Relaxed structures from a DFT study of Fe on Ga's site in Ga2O3 (C2/m); octahedral Ga site, neutral

They can include metastable forms, forms that only their symmetry keeps from distorting, and reference structures, such as a clean host or a free molecule. Many lattices were held, and may come from another functional.

A supercell with the defect (1 Fe, 35 Ga and 54 O atoms, net moment 5 μB), relaxed in r2SCAN:
90
Lattice="0 9.1397 0 7.5287 4.5699 -5.651 -10.8849 0 -5.6579" pbc="T T T"
O -3.655 6.096 -9.928
O -3.653 9.139 -9.927
O -3.655 12.183 -9.929
Ga -2.662 4.569 -9.647
Ga -2.655 7.617 -9.64
Ga -2.655 10.662 -9.64
O -5.922 4.57 -9.102
O 0.213 6.115 -9.083
O -5.922 7.617 -9.101
O 0.226 9.141 -9.106
O -5.921 10.664 -9.101
O 0.212 12.166 -9.082
O -2.18 4.57 -7.869
O -2.184 7.617 -7.863
O -2.184 10.661 -7.863
Ga -5.447 4.57 -7.326
Ga 0.693 6.1 -7.304
Ga -5.453 7.615 -7.323
Ga 0.688 9.14 -7.327
Ga -5.452 10.666 -7.322
Ga 0.693 12.18 -7.304
O -4.449 3.048 -7.035
O 1.687 4.571 -7.039
O -4.45 6.093 -7.035
O 1.69 7.621 -7.027
O -4.458 9.14 -7.027
O 1.69 10.659 -7.027
Ga -8.679 1.522 -6.703
Ga -2.539 3.047 -6.706
Ga -8.684 4.57 -6.705
Ga 3.6 4.569 -6.696
Ga -2.54 6.092 -6.706
Ga -8.679 7.618 -6.703
Ga 3.6 7.618 -6.695
Ga -2.542 9.139 -6.703
Ga 3.601 10.66 -6.696
O -6.792 1.552 -6.023
O -0.65 3.047 -6.007
O -6.786 4.57 -6.016
O 5.49 4.57 -6.006
O -0.649 6.091 -6.007
O -6.792 7.588 -6.022
O 5.489 7.617 -6.005
O -0.647 9.139 -6.013
O 5.489 10.662 -6.005
O -8.848 3.049 -5.299
O -2.709 4.57 -5.3
O -8.848 6.091 -5.299
O 3.427 6.092 -5.295
O -2.702 7.614 -5.302
O -8.871 9.14 -5.317
O 3.431 9.14 -5.295
O -2.703 10.664 -5.302
O 3.427 12.187 -5.295
Ga -6.95 3.052 -4.622
Ga -0.821 4.57 -4.603
Ga -6.95 6.089 -4.622
Ga 5.319 6.094 -4.603
Ga -0.814 7.618 -4.607
Fe -6.949 9.14 -4.567
Ga 5.322 9.14 -4.601
Ga -0.815 10.662 -4.607
Ga 5.319 12.186 -4.603
O -5.038 3.042 -4.274
O 1.093 4.569 -4.282
O -5.038 6.097 -4.274
O 1.096 7.616 -4.276
O -5.016 9.139 -4.265
O 1.096 10.662 -4.277
Ga -4.026 1.528 -3.982
Ga 2.09 3.047 -3.984
Ga -4.045 4.569 -3.987
Ga 2.09 6.091 -3.984
Ga -4.025 7.611 -3.982
Ga 2.094 9.139 -3.985
O -1.178 3.046 -3.446
O -1.178 6.095 -3.446
O -1.176 9.14 -3.447
O -3.569 1.525 -2.202
O 2.554 3.049 -2.207
O -3.571 4.569 -2.209
O 2.554 6.09 -2.207
O -3.568 7.614 -2.202
O 2.567 9.139 -2.209
Ga -0.706 3.046 -1.668
Ga -0.706 6.094 -1.668
Ga -0.703 9.14 -1.668
O 0.292 1.525 -1.383
O 0.289 4.57 -1.378
O 0.292 7.616 -1.382

A supercell with the defect (1 Fe, 63 Ga and 96 O atoms, net moment 5 μB), relaxed in r2SCAN:
160
Lattice="0 -12.1863 0 10.8849 0 5.6579 -2.7817 -6.0931 11.3065" pbc="T T T"
O -0.298 -10.66 1.381
O -0.295 -7.616 1.38
O -0.295 -4.571 1.38
O -0.298 -1.527 1.381
Ga 0.694 -12.187 1.664
Ga 0.703 -9.138 1.67
Ga 0.703 -6.093 1.668
Ga 0.703 -3.048 1.669
O 3.571 -10.64 2.227
O 3.579 -7.615 2.206
O 3.579 -4.571 2.206
O 3.571 -1.546 2.227
O 1.174 -12.186 3.442
O 1.172 -9.14 3.448
O 1.175 -6.093 3.446
O 1.172 -3.046 3.448
Ga 4.048 -10.656 4.005
Ga 4.045 -7.615 3.984
Ga 4.044 -4.571 3.984
Ga 4.048 -1.53 4.006
O 5.042 -12.186 4.272
O 5.046 -9.135 4.284
O 5.042 -6.093 4.277
O 5.046 -3.051 4.284
Ga 0.815 -13.708 4.606
Ga 6.957 -12.186 4.612
Ga 0.815 -10.663 4.606
Ga 6.957 -9.136 4.613
Ga 0.817 -7.616 4.607
Ga 6.954 -6.093 4.61
Ga 0.817 -4.57 4.607
Ga 6.957 -3.049 4.613
O 2.706 -13.709 5.304
O 8.847 -12.186 5.302
O 2.706 -10.664 5.304
O 8.846 -9.138 5.302
O 2.709 -7.617 5.297
O 8.844 -6.093 5.302
O 2.709 -4.569 5.297
O 8.846 -3.048 5.302
O 0.647 -12.186 6.01
O 6.786 -10.664 6.014
O 0.648 -9.14 6.011
O 6.787 -7.616 6.014
O 0.65 -6.093 6.01
O 6.787 -4.57 6.014
O 0.648 -3.046 6.011
O 6.786 -1.522 6.014
Ga 2.537 -12.187 6.707
Ga 8.677 -10.663 6.705
Ga 2.539 -9.14 6.704
Ga 8.679 -7.616 6.706
Ga 2.542 -6.094 6.701
Ga 8.679 -4.571 6.706
Ga 2.539 -3.048 6.704
Ga 8.677 -1.525 6.705
O -1.687 -13.709 7.029
O 4.452 -12.186 7.032
O -1.687 -10.663 7.029
O 4.452 -9.141 7.034
O -1.683 -7.615 7.03
O 4.453 -6.093 7.033
O -1.683 -4.571 7.03
O 4.452 -3.045 7.034
Ga -0.69 -15.232 7.321
Ga 5.45 -13.709 7.326
Ga -0.691 -12.186 7.321
Ga 5.45 -10.664 7.326
Ga -0.69 -9.14 7.321
Ga 5.449 -7.617 7.323
Ga -0.685 -6.093 7.323
Ga 5.449 -4.569 7.323
O 2.182 -13.71 7.865
O 8.321 -12.187 7.865
O 2.182 -10.663 7.865
O 8.319 -9.139 7.865
O 2.186 -7.616 7.861
O 8.321 -6.094 7.866
O 2.186 -4.571 7.862
O 8.319 -3.048 7.865
O -0.226 -15.23 9.099
O 5.922 -13.708 9.102
O -0.222 -12.186 9.099
O 5.922 -10.664 9.102
O -0.226 -9.142 9.098
O 5.919 -7.615 9.101
O -0.212 -6.093 9.098
O 5.919 -4.57 9.101
Ga 2.656 -13.71 9.641
Ga 8.79 -12.186 9.643
Ga 2.656 -10.663 9.641
Ga 8.793 -9.14 9.642
Ga 2.652 -7.619 9.641
Ga 8.793 -6.093 9.643
Ga 2.652 -4.567 9.641
Ga 8.793 -3.047 9.642
O 3.654 -15.232 9.93
O 9.789 -13.709 9.932
O 3.653 -12.186 9.929
O 9.789 -10.664 9.932
O 3.654 -9.141 9.93
O 9.79 -7.616 9.933
O 3.646 -6.093 9.937
O 9.79 -4.57 9.933
Ga -0.574 -16.757 10.261
Ga 5.566 -15.232 10.261
Ga -0.579 -13.709 10.259
Ga 5.564 -12.186 10.264
Ga -0.579 -10.663 10.259
Ga 5.566 -9.14 10.261
Ga -0.574 -7.615 10.261
Ga 5.562 -6.093 10.261
O 1.312 -16.726 10.941
O 1.317 -13.705 10.949
O 1.317 -10.668 10.949
O 1.312 -7.646 10.941
O 7.457 -15.232 10.953
O 7.454 -12.186 10.954
O 7.457 -9.14 10.953
O 7.456 -6.093 10.952
O -0.766 -6.093 11.648
O -0.744 -15.23 11.666
O 5.396 -13.71 11.666
O -0.743 -12.186 11.663
O 5.396 -10.663 11.666
O -0.744 -9.143 11.666
O 5.402 -7.618 11.662
O 5.401 -4.568 11.663
Ga 1.154 -15.226 12.342
Ga 1.155 -9.147 12.342
Ga 7.287 -13.71 12.357
Ga 1.15 -12.186 12.353
Ga 7.287 -10.663 12.357
Ga 7.292 -7.616 12.355
Fe 1.155 -6.093 12.398
Ga 7.292 -4.571 12.355
O 3.066 -15.236 12.691
O 3.064 -12.186 12.686
O 3.066 -9.136 12.691
O 3.087 -6.093 12.699
Ga 4.077 -16.75 12.982
Ga 4.06 -13.709 12.978
Ga 4.06 -10.663 12.978
Ga 4.078 -7.621 12.982
O 6.929 -15.234 13.516
O 6.929 -12.187 13.517
O 6.929 -9.139 13.516
O 6.929 -6.094 13.517
O 4.534 -16.753 14.762
O 4.531 -13.708 14.756
O 4.531 -10.663 14.756
O 4.534 -7.618 14.762
Ga 7.399 -15.233 15.295
Ga 7.397 -12.186 15.296
Ga 7.399 -9.14 15.295
Ga 7.402 -6.093 15.296
O 8.396 -16.755 15.582
O 8.394 -13.709 15.586
O 8.394 -10.664 15.586
O 8.396 -7.618 15.582

A supercell with the defect (1 Fe, 35 Ga and 54 O atoms, net moment 5 μB), relaxed in HSE06:
90
Lattice="0 9.1259 0 7.529 4.563 -5.6313 -10.8985 0 -5.6559" pbc="T T T"
O -3.665 6.087 -9.915
O -3.662 9.126 -9.913
O -3.664 12.165 -9.915
Ga -2.682 4.563 -9.631
Ga -2.673 7.605 -9.626
Ga -2.673 10.646 -9.626
O -5.914 4.563 -9.082
O 0.225 6.105 -9.059
O -5.915 7.605 -9.083
O 0.237 9.126 -9.079
O -5.914 10.647 -9.082
O 0.225 12.148 -9.059
O -2.209 4.563 -7.857
O -2.213 7.606 -7.851
O -2.213 10.646 -7.851
Ga -5.45 4.563 -7.309
Ga 0.695 6.09 -7.286
Ga -5.453 7.603 -7.309
Ga 0.692 9.126 -7.304
Ga -5.453 10.65 -7.309
Ga 0.695 12.163 -7.286
O -4.461 3.044 -7.019
O 1.68 4.564 -7.016
O -4.461 6.083 -7.019
O 1.684 7.609 -7.005
O -4.469 9.126 -7.012
O 1.684 10.644 -7.005
Ga -8.694 1.521 -6.702
Ga -2.547 3.043 -6.696
Ga -8.697 4.563 -6.7
Ga 3.596 4.563 -6.682
Ga -2.547 6.083 -6.696
Ga -8.694 7.605 -6.702
Ga 3.597 7.607 -6.681
Ga -2.55 9.126 -6.693
Ga 3.597 10.645 -6.681
O -6.803 1.546 -6.025
O -0.656 3.043 -6.004
O -6.797 4.563 -6.017
O 5.487 4.563 -5.996
O -0.656 6.083 -6.004
O -6.803 7.58 -6.025
O 5.486 7.606 -5.996
O -0.654 9.126 -6.009
O 5.486 10.646 -5.996
O -8.857 3.044 -5.287
O -2.712 4.563 -5.282
O -8.857 6.082 -5.287
O 3.429 6.083 -5.27
O -2.706 7.603 -5.283
O -8.88 9.126 -5.304
O 3.432 9.126 -5.27
O -2.707 10.648 -5.283
O 3.429 12.169 -5.27
Ga -6.958 3.047 -4.612
Ga -0.823 4.563 -4.592
Ga -6.958 6.079 -4.612
Ga 5.321 6.085 -4.585
Ga -0.817 7.606 -4.595
Fe -6.957 9.126 -4.577
Ga 5.323 9.126 -4.583
Ga -0.818 10.646 -4.595
Ga 5.321 12.168 -4.585
O -5.042 3.038 -4.274
O 1.093 4.562 -4.274
O -5.042 6.087 -4.274
O 1.096 7.605 -4.269
O -5.019 9.125 -4.264
O 1.096 10.646 -4.269
Ga -4.041 1.526 -3.981
Ga 2.081 3.043 -3.978
Ga -4.058 4.563 -3.986
Ga 2.081 6.082 -3.978
Ga -4.04 7.6 -3.981
Ga 2.084 9.126 -3.978
O -1.16 3.041 -3.435
O -1.16 6.085 -3.435
O -1.159 9.126 -3.436
O -3.592 1.523 -2.205
O 2.536 3.044 -2.204
O -3.595 4.563 -2.212
O 2.536 6.081 -2.204
O -3.591 7.603 -2.205
O 2.546 9.126 -2.205
Ga -0.7 3.042 -1.661
Ga -0.699 6.084 -1.661
Ga -0.697 9.126 -1.661
O 0.288 1.523 -1.374
O 0.287 4.563 -1.37
O 0.289 7.604 -1.374

A supercell with the defect (1 Fe, 35 Ga and 54 O atoms, net moment 5 μB), relaxed in PBEsol:
90
Lattice="0 9.148 0 7.5225 4.574 -5.6366 -10.8866 0 -5.6577" pbc="T T T"
O -3.661 6.102 -9.915
O -3.659 9.148 -9.913
O -3.661 12.194 -9.915
Ga -2.672 4.574 -9.636
Ga -2.665 7.624 -9.627
Ga -2.665 10.671 -9.627
O -5.935 4.575 -9.092
O 0.203 6.12 -9.067
O -5.934 7.625 -9.09
O 0.215 9.149 -9.093
O -5.933 10.674 -9.09
O 0.202 12.177 -9.067
O -2.176 4.574 -7.861
O -2.18 7.623 -7.854
O -2.18 10.671 -7.854
Ga -5.446 4.575 -7.321
Ga 0.692 6.106 -7.29
Ga -5.454 7.622 -7.314
Ga 0.686 9.148 -7.318
Ga -5.454 10.676 -7.314
Ga 0.692 12.191 -7.29
O -4.453 3.051 -7.029
O 1.682 4.575 -7.03
O -4.453 6.099 -7.029
O 1.685 7.629 -7.016
O -4.461 9.149 -7.019
O 1.685 10.668 -7.016
Ga -8.678 1.521 -6.702
Ga -2.542 3.05 -6.703
Ga -8.686 4.574 -6.706
Ga 3.596 4.573 -6.687
Ga -2.543 6.097 -6.702
Ga -8.678 7.626 -6.702
Ga 3.597 7.625 -6.687
Ga -2.545 9.148 -6.699
Ga 3.597 10.669 -6.687
O -6.794 1.554 -6.018
O -0.653 3.05 -5.997
O -6.786 4.574 -6.014
O 5.486 4.574 -5.992
O -0.652 6.096 -5.997
O -6.794 7.594 -6.017
O 5.485 7.624 -5.991
O -0.649 9.148 -6.005
O 5.485 10.672 -5.991
O -8.85 3.052 -5.298
O -2.713 4.574 -5.296
O -8.85 6.097 -5.298
O 3.422 6.098 -5.285
O -2.705 7.621 -5.298
O -8.872 9.149 -5.318
O 3.426 9.148 -5.285
O -2.706 10.674 -5.297
O 3.422 12.199 -5.285
Ga -6.95 3.055 -4.622
Ga -0.825 4.574 -4.592
Ga -6.95 6.094 -4.621
Ga 5.314 6.101 -4.588
Ga -0.818 7.625 -4.597
Ga 5.317 9.149 -4.585
Ga -0.818 10.672 -4.597
Ga 5.314 12.197 -4.588
Fe -6.953 9.148 -4.547
O -5.039 3.043 -4.27
O 1.09 4.573 -4.275
O -5.038 6.103 -4.27
O 1.093 7.623 -4.269
O -5.02 9.147 -4.261
O 1.093 10.671 -4.269
Ga -4.03 1.528 -3.979
Ga 2.084 3.05 -3.976
Ga -4.051 4.573 -3.984
Ga 2.084 6.097 -3.975
Ga -4.029 7.619 -3.98
Ga 2.087 9.147 -3.977
O -1.187 3.049 -3.44
O -1.187 6.101 -3.44
O -1.185 9.149 -3.441
O -3.562 1.526 -2.203
O 2.558 3.051 -2.203
O -3.564 4.573 -2.21
O 2.559 6.096 -2.203
O -3.562 7.621 -2.203
O 2.575 9.147 -2.206
Ga -0.702 3.049 -1.666
Ga -0.702 6.1 -1.666
Ga -0.698 9.149 -1.666
O 0.292 1.527 -1.382
O 0.288 4.575 -1.376
O 0.292 7.623 -1.382
